Relaxed structures: LiAgCrO4

A uniaxial stress strained LiAgCrO4 along [001]. Positive strain is tensile. The atoms and the rest of the lattice relaxed, so that the only stress is the imposed one.

LiAgCrO4 (I-4), relaxed in HSE06 (VASP):
{"group": "I-4", "cell": {"a": 5.087, "c": 8.12}, "sites": [["Ag", "2b", 0, 0, 0.5], ["Cr", "2d", 0, 0.5, 0.75], ["Li", "2a", 0, 0, 0], ["O", "8g", 0.1503, 0.2849, 0.8664]]}

LiAgCrO4 (I-4), relaxed in r2SCAN (VASP):
{"group": "I-4", "cell": {"a": 5.005, "c": 8.118}, "sites": [["Ag", "2b", 0, 0, 0.5], ["Cr", "2d", 0, 0.5, 0.75], ["Li", "2a", 0, 0, 0], ["O", "8g", 0.1609, 0.2807, 0.8682]]}

LiAgCrO4 (I-4), relaxed in SG4 (VASP):
{"group": "I-4", "cell": {"a": 5.006, "c": 8.097}, "sites": [["Ag", "2b", 0, 0, 0.5], ["Cr", "2d", 0, 0.5, 0.75], ["Li", "2a", 0, 0, 0], ["O", "8g", 0.1634, 0.285, 0.8682]]}

LiAgCrO4 (I-4), relaxed in WC (Quantum ESPRESSO):
{"group": "I-4", "cell": {"a": 4.989, "c": 8.106}, "sites": [["Ag", "2b", 0, 0, 0.5], ["Cr", "2d", 0, 0.5, 0.75], ["Li", "2a", 0, 0, 0], ["O", "8g", 0.1641, 0.2837, 0.868]]}

LiAgCrO4 (I-4), relaxed in revTPSS (VASP):
{"group": "I-4", "cell": {"a": 5.062, "c": 8.092}, "sites": [["Ag", "2b", 0, 0, 0.5], ["Cr", "2d", 0, 0.5, 0.75], ["Li", "2a", 0, 0, 0], ["O", "8g", 0.1615, 0.283, 0.8691]]}

LiAgCrO4 (I-4), relaxed in LDA (SIESTA):
{"group": "I-4", "cell": {"a": 4.843, "c": 8.128}, "sites": [["Ag", "2b", 0, 0, 0.5], ["Cr", "2d", 0, 0.5, 0.75], ["Li", "2a", 0, 0, 0], ["O", "8g", 0.1688, 0.277, 0.8664]]}

LiAgCrO4 (I-4), +1.2% uniaxial strain along [001], relaxed in HSE06 (VASP):
{"group": "I-4", "cell": {"a": 5.059, "c": 8.215}, "sites": [["Ag", "2b", 0, 0, 0.5], ["Cr", "2d", 0, 0.5, 0.75], ["Li", "2a", 0, 0, 0], ["O", "8g", 0.1509, 0.2839, 0.8654]]}

LiAgCrO4 (I-4), +1.2% uniaxial strain along [001], relaxed in PBEsol (VASP):
{"group": "I-4", "cell": {"a": 4.936, "c": 8.209}, "sites": [["Ag", "2b", 0, 0, 0.5], ["Cr", "2d", 0, 0.5, 0.75], ["Li", "2a", 0, 0, 0], ["O", "8g", 0.1662, 0.2824, 0.867]]}

LiAgCrO4 (I-4), +1.2% uniaxial strain along [001], relaxed in r2SCAN (VASP):
{"group": "I-4", "cell": {"a": 4.976, "c": 8.215}, "sites": [["Ag", "2b", 0, 0, 0.5], ["Cr", "2d", 0, 0.5, 0.75], ["Li", "2a", 0, 0, 0], ["O", "8g", 0.1615, 0.2796, 0.8671]]}

LiAgCrO4 (I-4), +1.2% uniaxial strain along [001], relaxed in WC (Quantum ESPRESSO):
{"group": "I-4", "cell": {"a": 4.959, "c": 8.205}, "sites": [["Ag", "2b", 0, 0, 0.5], ["Cr", "2d", 0, 0.5, 0.75], ["Li", "2a", 0, 0, 0], ["O", "8g", 0.1648, 0.2826, 0.8669]]}

LiAgCrO4 (I-4), +1.2% uniaxial strain along [001], relaxed in revTPSS (VASP):
{"group": "I-4", "cell": {"a": 5.034, "c": 8.189}, "sites": [["Ag", "2b", 0, 0, 0.5], ["Cr", "2d", 0, 0.5, 0.75], ["Li", "2a", 0, 0, 0], ["O", "8g", 0.1621, 0.2819, 0.868]]}

LiAgCrO4 (I-4), +1.2% uniaxial strain along [001], relaxed in LDA (SIESTA):
{"group": "I-4", "cell": {"a": 4.811, "c": 8.223}, "sites": [["Ag", "2b", 0, 0, 0.5], ["Cr", "2d", 0, 0.5, 0.75], ["Li", "2a", 0, 0, 0], ["O", "8g", 0.1695, 0.2757, 0.8654]]}

LiAgCrO4 (I-4), +2.4% uniaxial strain along [001], relaxed in HSE06 (VASP):
{"group": "I-4", "cell": {"a": 5.031, "c": 8.312}, "sites": [["Ag", "2b", 0, 0, 0.5], ["Cr", "2d", 0, 0.5, 0.75], ["Li", "2a", 0, 0, 0], ["O", "8g", 0.1515, 0.2829, 0.8643]]}

LiAgCrO4 (I-4), +2.4% uniaxial strain along [001], relaxed in PBEsol (VASP):
{"group": "I-4", "cell": {"a": 4.907, "c": 8.306}, "sites": [["Ag", "2b", 0, 0, 0.5], ["Cr", "2d", 0, 0.5, 0.75], ["Li", "2a", 0, 0, 0], ["O", "8g", 0.1669, 0.2814, 0.8659]]}

LiAgCrO4 (I-4), +2.4% uniaxial strain along [001], relaxed in r2SCAN (VASP):
{"group": "I-4", "cell": {"a": 4.946, "c": 8.312}, "sites": [["Ag", "2b", 0, 0, 0.5], ["Cr", "2d", 0, 0.5, 0.75], ["Li", "2a", 0, 0, 0], ["O", "8g", 0.1621, 0.2785, 0.8661]]}

LiAgCrO4 (I-4), +2.4% uniaxial strain along [001], relaxed in WC (Quantum ESPRESSO):
{"group": "I-4", "cell": {"a": 4.93, "c": 8.302}, "sites": [["Ag", "2b", 0, 0, 0.5], ["Cr", "2d", 0, 0.5, 0.75], ["Li", "2a", 0, 0, 0], ["O", "8g", 0.1655, 0.2815, 0.8659]]}

LiAgCrO4 (I-4), +2.4% uniaxial strain along [001], relaxed in revTPSS (VASP):
{"group": "I-4", "cell": {"a": 5.005, "c": 8.286}, "sites": [["Ag", "2b", 0, 0, 0.5], ["Cr", "2d", 0, 0.5, 0.75], ["Li", "2a", 0, 0, 0], ["O", "8g", 0.1627, 0.2809, 0.867]]}

LiAgCrO4 (I-4), +2.4% uniaxial strain along [001], relaxed in LDA (SIESTA):
{"group": "I-4", "cell": {"a": 4.78, "c": 8.321}, "sites": [["Ag", "2b", 0, 0, 0.5], ["Cr", "2d", 0, 0.5, 0.75], ["Li", "2a", 0, 0, 0], ["O", "8g", 0.1704, 0.2744, 0.8644]]}

LiAgCrO4 (I-4), +3.6% uniaxial strain along [001], relaxed in HSE06 (VASP):
{"group": "I-4", "cell": {"a": 5.003, "c": 8.41}, "sites": [["Ag", "2b", 0, 0, 0.5], ["Cr", "2d", 0, 0.5, 0.75], ["Li", "2a", 0, 0, 0], ["O", "8g", 0.1521, 0.282, 0.8634]]}

LiAgCrO4 (I-4), +3.6% uniaxial strain along [001], relaxed in PBEsol (VASP):
{"group": "I-4", "cell": {"a": 4.878, "c": 8.403}, "sites": [["Ag", "2b", 0, 0, 0.5], ["Cr", "2d", 0, 0.5, 0.75], ["Li", "2a", 0, 0, 0], ["O", "8g", 0.1676, 0.2803, 0.8649]]}

LiAgCrO4 (I-4), +3.6% uniaxial strain along [001], relaxed in r2SCAN (VASP):
{"group": "I-4", "cell": {"a": 4.918, "c": 8.41}, "sites": [["Ag", "2b", 0, 0, 0.5], ["Cr", "2d", 0, 0.5, 0.75], ["Li", "2a", 0, 0, 0], ["O", "8g", 0.1627, 0.2775, 0.8651]]}

LiAgCrO4 (I-4), +3.6% uniaxial strain along [001], relaxed in SG4 (VASP):
{"group": "I-4", "cell": {"a": 4.92, "c": 8.39}, "sites": [["Ag", "2b", 0, 0, 0.5], ["Cr", "2d", 0, 0.5, 0.75], ["Li", "2a", 0, 0, 0], ["O", "8g", 0.1655, 0.282, 0.865]]}

LiAgCrO4 (I-4), +3.6% uniaxial strain along [001], relaxed in WC (Quantum ESPRESSO):
{"group": "I-4", "cell": {"a": 4.9, "c": 8.4}, "sites": [["Ag", "2b", 0, 0, 0.5], ["Cr", "2d", 0, 0.5, 0.75], ["Li", "2a", 0, 0, 0], ["O", "8g", 0.1662, 0.2805, 0.8649]]}

LiAgCrO4 (I-4), +3.6% uniaxial strain along [001], relaxed in revTPSS (VASP):
{"group": "I-4", "cell": {"a": 4.976, "c": 8.383}, "sites": [["Ag", "2b", 0, 0, 0.5], ["Cr", "2d", 0, 0.5, 0.75], ["Li", "2a", 0, 0, 0], ["O", "8g", 0.1634, 0.2798, 0.866]]}

LiAgCrO4 (I-4), +3.6% uniaxial strain along [001], relaxed in LDA (SIESTA):
{"group": "I-4", "cell": {"a": 4.747, "c": 8.418}, "sites": [["Ag", "2b", 0, 0, 0.5], ["Cr", "2d", 0, 0.5, 0.75], ["Li", "2a", 0, 0, 0], ["O", "8g", 0.1713, 0.2731, 0.8634]]}

LiAgCrO4 (I-4), +3.6% uniaxial strain along [001], other dimensions held, relaxed in HSE06 (VASP):
{"group": "I-4", "cell": {"a": 5.087, "c": 8.41}, "sites": [["Ag", "2b", 0, 0, 0.5], ["Cr", "2d", 0, 0.5, 0.75], ["Li", "2a", 0, 0, 0], ["O", "8g", 0.1496, 0.2858, 0.8638]]}

LiAgCrO4 (I-4), +3.6% uniaxial strain along [001], other dimensions held, relaxed in PBEsol (VASP):
{"group": "I-4", "cell": {"a": 4.965, "c": 8.403}, "sites": [["Ag", "2b", 0, 0, 0.5], ["Cr", "2d", 0, 0.5, 0.75], ["Li", "2a", 0, 0, 0], ["O", "8g", 0.1655, 0.2854, 0.8657]]}

LiAgCrO4 (I-4), +3.6% uniaxial strain along [001], other dimensions held, relaxed in r2SCAN (VASP):
{"group": "I-4", "cell": {"a": 5.006, "c": 8.41}, "sites": [["Ag", "2b", 0, 0, 0.5], ["Cr", "2d", 0, 0.5, 0.75], ["Li", "2a", 0, 0, 0], ["O", "8g", 0.1602, 0.2822, 0.8658]]}

LiAgCrO4 (I-4), +3.6% uniaxial strain along [001], other dimensions held, relaxed in WC (Quantum ESPRESSO):
{"group": "I-4", "cell": {"a": 4.988, "c": 8.4}, "sites": [["Ag", "2b", 0, 0, 0.5], ["Cr", "2d", 0, 0.5, 0.75], ["Li", "2a", 0, 0, 0], ["O", "8g", 0.1642, 0.2857, 0.8656]]}

LiAgCrO4 (I-4), +3.6% uniaxial strain along [001], other dimensions held, relaxed in revTPSS (VASP):
{"group": "I-4", "cell": {"a": 5.062, "c": 8.383}, "sites": [["Ag", "2b", 0, 0, 0.5], ["Cr", "2d", 0, 0.5, 0.75], ["Li", "2a", 0, 0, 0], ["O", "8g", 0.1612, 0.2846, 0.8667]]}

LiAgCrO4 (I-4), +3.6% uniaxial strain along [001], other dimensions held, relaxed in LDA (SIESTA):
{"group": "I-4", "cell": {"a": 4.844, "c": 8.418}, "sites": [["Ag", "2b", 0, 0, 0.5], ["Cr", "2d", 0, 0.5, 0.75], ["Li", "2a", 0, 0, 0], ["O", "8g", 0.1688, 0.2795, 0.8645]]}
